Magnetic moments of ZrMnGe (Pnma)

The starting structure is Materials Project mp-20059.

VASP relaxed the atoms and the lattice in PBE, with PBE PAW potentials (Mn_pv, Ge_d, Zr_sv), a 520 eV cutoff, Gaussian smearing of 0.1 eV and 4×7×4 k-points along the computed cell's own vectors. The spins are collinear and spin–orbit coupling is left out, so no moment has an orbital part. An atom's moment is the part within a sphere round it, so the atoms' moments needn't add up to the cell's. In a test, such moments on V to Ni lay typically 0.2 to 0.4 μB from measured ordered moments. In a test, a search of spin orders like the one below ended with antiparallel spins for three in four known antiferromagnets, and with parallel ones for seven in eight ferromagnets.

Computing times, on virtual CPUs of a shared server
Method | k-points | Work | Runs | Total CPU time
PBE (VASP) | 4×7×4 | 1 cell of 12 atoms, relaxed | 11 | 7 h
A total includes any relaxation, mostly from another method's geometry, and further runs for band edges, spin states, other properties or references, whose cells and meshes can differ.

The PBE formation energy is against the pure elements, each relaxed by the same method, and has no fitted corrections. In a test on known compounds, such values lay typically 0.05 eV per atom from measured enthalpies, and over 0.18 in one case of ten. It doesn't show whether the crystal is stable against other compounds.

The crystal is orthorhombic (Pnma). Its 12-atom cell in extended XYZ format, in Å:
12
Lattice="6.6102 0 0 0 3.8912 0 0 0 7.7717" pbc="T T T"
Mn 2.353 2.918 0.473
Mn 4.257 0.973 7.299
Mn 5.658 2.918 3.413
Mn 0.952 0.973 4.359
Ge 1.524 2.918 2.908
Ge 1.781 0.973 6.793
Ge 5.086 0.973 4.864
Ge 4.829 2.918 0.978
Zr 0.169 0.973 1.393
Zr 3.474 0.973 2.493
Zr 3.136 2.918 5.279
Zr 6.441 2.918 6.379

Spin moments in μB, in the same order of atoms:
PBE: 2.76 −2.76 2.76 −2.76 −0.01 0.01 0.01 −0.01 −0.13 −0.13 0.13 0.13

Net spin moment of the 12-atom cell: PBE gives 0.00 μB
Formation energy: PBE gives −0.587 eV/atom
Volume: PBE gives 16.66 Å³ per atom

In PBE the state given has antiparallel spins that cancel, and no gap or one of under 0.1 eV. Its spins started with sizes of 4 μB on Mn. The crystal was first relaxed from a start with parallel spins, and two other patterns of signs were then tried at that geometry. The lower lay 29 meV per atom of Mn below the first state, so it was relaxed in its turn and is the one given. The first had parallel spins, with a net moment of 9.23 μB for this cell. An order that wasn't tried may lie lower. The relaxation kept the symmetry of the atoms and their starting spins. Any distortions of under 0.02 Å were then averaged out.